Relaxed structures: Zr3TiN4

One point defect at a time was put into Zr3TiN4: Ti vacancy; Zr-on-Ti antisite; Zr vacancy (site 2 of 2). The perfect cell has 32 atoms. Its lattice was held, and the atoms relaxed.

Zr3TiN4 (P-1), relaxed in r2SCAN:
{"group": "P-1", "cell": {"a": 3.19, "b": 5.519, "c": 5.527, "alpha": 99.56, "beta": 90.0, "gamma": 106.8}, "sites": [["N", "2i", 0.1232, 0.2461, 0.3678], ["N", "2i", 0.3805, 0.761, 0.1205], ["Ti", "1a", 0, 0, 0], ["Zr", "1f", 0.5, 0, 0.5], ["Zr", "2i", 0.2518, 0.5037, 0.7552]]}

Zr3TiN4 (started in P-1), relaxed in r2SCAN+D3(BJ)-ATM:
{"group": "C2/m", "cell": {"a": 10.546, "b": 3.183, "c": 5.513, "beta": 99.98}, "sites": [["N", "4i", 0.1193, 0.5, 0.8797], ["N", "4i", 0.123, 0, 0.3675], ["Ti", "2a", 0, 0, 0], ["Zr", "2d", 0, 0.5, 0.5], ["Zr", "4i", 0.2483, 0.5, 0.245]]}

A neutral Ti vacancy in Zr3TiN4 (P-1), 32-atom cell, relaxed in r2SCAN:
{"group": "P-1", "cell": {"a": 7.128, "b": 7.133, "c": 8.434, "alpha": 90.08, "beta": 114.94, "gamma": 107.42}, "sites": [["N", "2i", 0.0624, 0.705, 0.099], ["N", "2i", 0.0625, 0.2254, 0.5902], ["N", "2i", 0.1896, 0.6552, 0.7743], ["N", "2i", 0.2027, 0.16, 0.2932], ["N", "2i", 0.3085, 0.5922, 0.4729], ["N", "2i", 0.3288, 0.1021, 0.9736], ["N", "2i", 0.4367, 0.5252, 0.155], ["N", "2i", 0.4376, 0.0266, 0.6582], ["Ti", "1g", 0, 0.5, 0.5], ["Ti", "2i", 0.4911, 0.2401, 0.2433], ["Zr", "2i", 0.1245, 0.4184, 0.186], ["Zr", "2i", 0.126, 0.938, 0.6935], ["Zr", "2i", 0.2472, 0.876, 0.3712], ["Zr", "2i", 0.2474, 0.372, 0.879], ["Zr", "2i", 0.3602, 0.8191, 0.0603], ["Zr", "2i", 0.3812, 0.3197, 0.5705]]}

A neutral Ti vacancy in Zr3TiN4 (P-1), 32-atom cell, relaxed in PBEsol (doubtful: it relaxed to a cell whose proportions differ from the given one's by over 8%):
{"group": "P-1", "cell": {"a": 7.077, "b": 7.079, "c": 8.371, "alpha": 90.03, "beta": 114.96, "gamma": 107.44}, "sites": [["N", "2i", 0.0621, 0.7065, 0.0982], ["N", "2i", 0.0622, 0.2259, 0.5899], ["N", "2i", 0.1898, 0.6553, 0.774], ["N", "2i", 0.2022, 0.1593, 0.2911], ["N", "2i", 0.3082, 0.5925, 0.4737], ["N", "2i", 0.3275, 0.1015, 0.9746], ["N", "2i", 0.4369, 0.5243, 0.1552], ["N", "2i", 0.4377, 0.0255, 0.6587], ["Ti", "1g", 0, 0.5, 0.5], ["Ti", "2i", 0.4919, 0.2413, 0.244], ["Zr", "2i", 0.1246, 0.4201, 0.1866], ["Zr", "2i", 0.1253, 0.9384, 0.6933], ["Zr", "2i", 0.2474, 0.3723, 0.8784], ["Zr", "2i", 0.2476, 0.8759, 0.3716], ["Zr", "2i", 0.3615, 0.8174, 0.0605], ["Zr", "2i", 0.3813, 0.3186, 0.5698]]}

A neutral Ti vacancy in Zr3TiN4 (P-1), 32-atom cell, relaxed in r2SCAN+D3(BJ)-ATM:
{"group": "P-1", "cell": {"a": 7.113, "b": 7.117, "c": 8.415, "alpha": 90.06, "beta": 114.94, "gamma": 107.44}, "sites": [["N", "2i", 0.0624, 0.7054, 0.0989], ["N", "2i", 0.0624, 0.2256, 0.5901], ["N", "2i", 0.1898, 0.6551, 0.7741], ["N", "2i", 0.2026, 0.1598, 0.2927], ["N", "2i", 0.3084, 0.5923, 0.4731], ["N", "2i", 0.3285, 0.1021, 0.9738], ["N", "2i", 0.4368, 0.5251, 0.1551], ["N", "2i", 0.4376, 0.0264, 0.6582], ["Ti", "1g", 0, 0.5, 0.5], ["Ti", "2i", 0.4912, 0.2403, 0.2435], ["Zr", "2i", 0.1244, 0.4185, 0.1861], ["Zr", "2i", 0.1258, 0.9381, 0.6936], ["Zr", "2i", 0.2473, 0.8761, 0.3712], ["Zr", "2i", 0.2473, 0.3719, 0.879], ["Zr", "2i", 0.3602, 0.8188, 0.0603], ["Zr", "2i", 0.3813, 0.3195, 0.5705]]}

A neutral Zr-on-Ti antisite in Zr3TiN4 (P-1), 32-atom cell, relaxed in r2SCAN:
{"group": "P-1", "cell": {"a": 7.128, "b": 7.133, "c": 8.434, "alpha": 90.08, "beta": 114.94, "gamma": 107.42}, "sites": [["N", "2i", 0.0618, 0.2242, 0.5917], ["N", "2i", 0.062, 0.718, 0.0936], ["N", "2i", 0.1898, 0.6542, 0.774], ["N", "2i", 0.195, 0.1572, 0.2815], ["N", "2i", 0.3102, 0.595, 0.4759], ["N", "2i", 0.3161, 0.0978, 0.9748], ["N", "2i", 0.4369, 0.525, 0.1581], ["N", "2i", 0.4397, 0.0267, 0.6586], ["Ti", "1g", 0, 0.5, 0.5], ["Ti", "2i", 0.4941, 0.7475, 0.7474], ["Zr", "1a", 0, 0, 0], ["Zr", "2i", 0.126, 0.4365, 0.1905], ["Zr", "2i", 0.1269, 0.9332, 0.6866], ["Zr", "2i", 0.2511, 0.8734, 0.3777], ["Zr", "2i", 0.2518, 0.3774, 0.8735], ["Zr", "2i", 0.3738, 0.3163, 0.5615], ["Zr", "2i", 0.3765, 0.815, 0.0615]]}

A neutral Zr-on-Ti antisite in Zr3TiN4 (P-1), 32-atom cell, relaxed in PBEsol (doubtful: it relaxed to a cell whose proportions differ from the given one's by over 8%):
{"group": "P-1", "cell": {"a": 7.077, "b": 7.079, "c": 8.371, "alpha": 90.03, "beta": 114.96, "gamma": 107.44}, "sites": [["N", "2i", 0.0617, 0.2252, 0.5911], ["N", "2i", 0.0619, 0.7179, 0.0935], ["N", "2i", 0.1901, 0.6546, 0.7732], ["N", "2i", 0.1956, 0.1575, 0.2815], ["N", "2i", 0.3097, 0.5947, 0.4766], ["N", "2i", 0.3169, 0.0978, 0.9755], ["N", "2i", 0.4372, 0.5241, 0.1584], ["N", "2i", 0.4396, 0.0257, 0.6591], ["Ti", "1g", 0, 0.5, 0.5], ["Ti", "2i", 0.4954, 0.7479, 0.7478], ["Zr", "1a", 0, 0, 0], ["Zr", "2i", 0.1258, 0.4367, 0.1906], ["Zr", "2i", 0.1263, 0.9345, 0.6869], ["Zr", "2i", 0.251, 0.8736, 0.3775], ["Zr", "2i", 0.2515, 0.3772, 0.8736], ["Zr", "2i", 0.3749, 0.3154, 0.5619], ["Zr", "2i", 0.3759, 0.8137, 0.0613]]}

A neutral Zr-on-Ti antisite in Zr3TiN4 (P-1), 32-atom cell, relaxed in r2SCAN+D3(BJ)-ATM:
{"group": "P-1", "cell": {"a": 7.113, "b": 7.117, "c": 8.415, "alpha": 90.06, "beta": 114.94, "gamma": 107.44}, "sites": [["N", "2i", 0.0618, 0.2245, 0.5916], ["N", "2i", 0.062, 0.718, 0.0936], ["N", "2i", 0.19, 0.6543, 0.7739], ["N", "2i", 0.1952, 0.1572, 0.2815], ["N", "2i", 0.3101, 0.595, 0.476], ["N", "2i", 0.3163, 0.0979, 0.975], ["N", "2i", 0.4369, 0.5248, 0.1581], ["N", "2i", 0.4399, 0.0266, 0.6587], ["Ti", "1g", 0, 0.5, 0.5], ["Ti", "2i", 0.4942, 0.7475, 0.7474], ["Zr", "1a", 0, 0, 0], ["Zr", "2i", 0.1259, 0.4365, 0.1906], ["Zr", "2i", 0.1268, 0.9334, 0.6867], ["Zr", "2i", 0.2511, 0.8734, 0.3778], ["Zr", "2i", 0.2517, 0.3773, 0.8735], ["Zr", "2i", 0.374, 0.3161, 0.5616], ["Zr", "2i", 0.3764, 0.8148, 0.0615]]}

A neutral Zr vacancy (site 2 of 2) in Zr3TiN4 (P-1), 32-atom cell, relaxed in r2SCAN:
31
Lattice="-5.284 -4.7847 -0.001 -4.3243 1.5949 -5.4437 6.2437 -1.5949 -5.4417" pbc="T T T"
N 0.53 -1.591 -10.229
Zr -0.979 -3.183 -9.552
N -2.413 -4.786 -8.89
N -2.401 -1.586 -8.897
Zr -3.913 -3.142 -8.272
Zr 1.404 -1.529 -8.124
N 0.014 -3.178 -7.453
N -0.018 0.007 -7.449
Zr -6.674 -3.167 -6.833
Zr -1.435 -4.738 -6.715
Zr -1.485 -1.634 -6.691
N -2.969 -3.191 -6.151
N 2.35 -1.59 -6.106
N -2.939 -0.006 -6.103
Ti -4.3 1.496 -5.478
Ti -4.223 -4.667 -5.415
Ti 0.879 -3.166 -5.423
Ti -4.224 -1.674 -5.364
N -0.375 -4.85 -4.842
N -5.717 -3.192 -4.784
N -0.359 -1.533 -4.823
Zr 3.305 -1.512 -4.12
Zr -1.924 -0.077 -4.09
N -3.424 -4.835 -3.41
N -3.43 -1.541 -3.405
Zr -4.738 -3.211 -2.76
Zr 0.404 -1.678 -2.749
N -0.94 0.008 -2.004
N -0.924 -3.203 -1.896
Zr -2.379 -1.62 -1.395
N -3.892 -3.202 -0.654

A neutral Zr vacancy (site 2 of 2) in Zr3TiN4 (P-1), 32-atom cell, relaxed in PBEsol (doubtful: it relaxed to a cell whose proportions differ from the given one's by over 8%):
31
Lattice="-5.2464 -4.7495 -0.0014 -4.294 1.5832 -5.4006 6.1989 -1.5832 -5.3978" pbc="T T T"
N 0.533 -1.583 -10.153
Zr -0.966 -3.162 -9.472
N -2.399 -4.748 -8.822
N -2.392 -1.575 -8.828
Zr -3.881 -3.126 -8.193
Zr 1.398 -1.525 -8.068
N 0.017 -3.156 -7.385
N -0.014 0.008 -7.378
Zr -6.642 -3.146 -6.777
Zr -1.432 -4.712 -6.671
Zr -1.473 -1.618 -6.653
N -2.95 -3.165 -6.089
N 2.323 -1.577 -6.05
N -2.923 -0.011 -6.054
Ti -4.202 -4.649 -5.38
Ti 0.888 -3.144 -5.382
Ti -4.266 1.5 -5.432
Ti -4.209 -1.649 -5.324
N -0.372 -4.803 -4.802
N -5.667 -3.17 -4.754
N -0.359 -1.529 -4.785
Zr 3.297 -1.51 -4.08
Zr -1.905 -0.066 -4.058
N -3.397 -4.794 -3.396
N -3.396 -1.54 -3.389
Zr -4.713 -3.184 -2.735
Zr 0.405 -1.657 -2.723
N -0.933 0.006 -1.983
N -0.92 -3.179 -1.887
Zr -2.374 -1.603 -1.38
N -3.873 -3.177 -0.647

A neutral Zr vacancy (site 2 of 2) in Zr3TiN4 (P-1), 32-atom cell, relaxed in r2SCAN+D3(BJ)-ATM:
31
Lattice="-5.2729 -4.7741 -0.0017 -4.3159 1.5914 -5.4312 6.2298 -1.5914 -5.4279" pbc="T T T"
N 0.529 -1.588 -10.205
Zr -0.977 -3.176 -9.529
N -2.409 -4.775 -8.869
N -2.397 -1.582 -8.876
Zr -3.906 -3.135 -8.251
Zr 1.4 -1.527 -8.106
N 0.014 -3.171 -7.434
N -0.019 0.006 -7.429
Zr -6.663 -3.16 -6.818
Zr -1.434 -4.728 -6.7
Zr -1.484 -1.63 -6.676
N -2.964 -3.184 -6.133
N 2.343 -1.587 -6.091
N -2.935 -0.005 -6.089
Ti -4.29 1.495 -5.465
Ti -4.215 -4.658 -5.403
Ti 0.877 -3.16 -5.41
Ti -4.217 -1.669 -5.351
N -0.375 -4.837 -4.83
N -5.705 -3.185 -4.775
N -0.359 -1.532 -4.811
Zr 3.3 -1.509 -4.109
Zr -1.919 -0.077 -4.081
N -3.416 -4.822 -3.405
N -3.422 -1.54 -3.4
Zr -4.729 -3.204 -2.754
Zr 0.403 -1.674 -2.742
N -0.938 0.009 -1.998
N -0.924 -3.196 -1.893
Zr -2.376 -1.616 -1.392
N -3.886 -3.195 -0.652
